Monoclinic SrAl4S7 from first principles

SrAl4S7 was derived from SrGa4O7 (C2/c) by replacing O by S, then replacing Ga by Al.

The geometry is from HSE06 (our DFT code, 420 eV cutoff) under symmetry constraints. Values from r2SCAN (our DFT code) and the machine-learned potential SevenNet-l3i5 follow a separate relaxation.

Computing times, on virtual CPUs of a shared AMD EPYC server
Method | k-points | One run
HSE06 (our DFT code) | 2×2×2 | 60 s on 2 CPUs
r2SCAN (our DFT code) | 3×3×3 | 92 s on 1 CPU
r2SCAN+rVV10 (our DFT code) | 3×3×3 | 28 s on 2 CPUs
CAM-B3LYP (VASP) | 2×2×2 | not given
SevenNet-l3i5 | n/a | under 1 s on 1 CPU
One run is the wall time to compute the 24-atom cell from scratch, at fixed geometry with those k-points, plus any analysis of its bands, orbitals and charges, which differs between methods. Semilocal runs correct the energies, forces and stresses of HSE06 (our DFT code) for a coarse k-mesh, and a single run's time leaves them out.

The formation energy's elemental references include the S8 molecule. The HSE06 k-mesh is coarse, which can put its gap about 0.1 eV off.

The crystal is monoclinic, C2/c (No. 15), with a = 16.459 Å, b = 10.914 Å, c = 6.814 Å, β = 106.5°. Its sites are S 4e (0, 0.4613, 1/4), 8f (0.1145, 0.0507, 0.035), 8f (0.1274, 0.7372, 0.119), 8f (0.1833, 0.4146, 0.117); Al 8f (0.3798, 0.0602, 0.228), 8f (0.3276, 0.4120, 0.220); Sr 4e (0, 0.1756, 1/4). Sr has 7 S at 2.94 to 3.37 Å; Al has 4 S at 2.21 to 2.31 Å.

Band gap (eV): HSE06 gives 3.87, r2SCAN gives 3.38
Formation energy (eV/atom): HSE06 gives −1.422, r2SCAN gives −1.498, SevenNet-l3i5 gives −1.278
Volume per atom (Å³): HSE06 gives 24.45, r2SCAN gives 24.40, SevenNet-l3i5 gives 24.77

In HSE06 the gap is direct. CAM-B3LYP typically makes a semiconductor's gap 2.5 eV too wide. The hybrid CAM-B3LYP in the program VASP disagrees on the band gap, giving 6.84 eV.

At 0 K, HSE06 finds no imaginary vibration at the zone centre.